Crystal record: Zr2Sn (Cmmm)

This crystal was built from Hf2Sn (Cmmm) by replacing Hf by Zr.

Method
We optimised the atoms and lattice with plane-wave r2SCAN, keeping the symmetry. For comparison we relaxed it with the hybrid HSE06, PBEsol and the machine-learned potential SevenNet-0.

Computing times, on virtual CPUs of a shared AMD EPYC server
Method | k-points | One run
r2SCAN | 8×8×9 | 63 s on 1 CPU
PBEsol | 8×8×9 | 35 s on 1 CPU
r2SCAN+rVV10 | 8×8×9 | 37 s on 1 CPU
HSE06 | 7×7×7 | 39 s on 6 CPUs
SevenNet-0 | n/a | under 1 s on 1 CPU
One run is the wall time to compute the 6-atom cell from scratch, at fixed geometry with those k-points, plus any analysis of its bands, orbitals and charges, which differs between methods.

HSE06 tends to make a metal's bands too wide and its moments too large, so a GGA is often nearer to measurement. The density of states is a broadened average over interpolated bands, and can be 20% or more from the value at the Fermi level itself.

Structure
Orthorhombic, Cmmm (No. 65), with a = 4.523 Å, b = 14.551 Å, c = 4.063 Å
Sn 4j (0, 0.1541, 1/2)
Zr 2a (0, 0, 0), 2c (0, 1/2, 1/2), 4i (0, 0.3261, 0)

Stability
At 0 K, r2SCAN finds no imaginary vibration at the zone centre.

Properties
Property | r2SCAN | HSE06 | PBEsol | SevenNet-0
Formation energy (eV/atom) | −0.499 | −0.501 | −0.525 | −0.449
Volume per atom (Å³) | 22.29 | 22.10 | 21.53 | 22.64
Bulk modulus (GPa) | n/a | 109 | 111 | 101
Density of states at E_F (states/eV per atom) | 0.70 | 0.53 | 0.76 | n/a
Shear modulus (GPa) | n/a | 51 | 48 | 21
Debye temperature from elasticity (K) | n/a | 307 | 297 | 201
Highest phonon at Γ (cm⁻¹) | 214 | 216 | 215 | 144

It has no band gap in r2SCAN, and the states at the Fermi level are mainly Zr d. It has none in HSE06 either.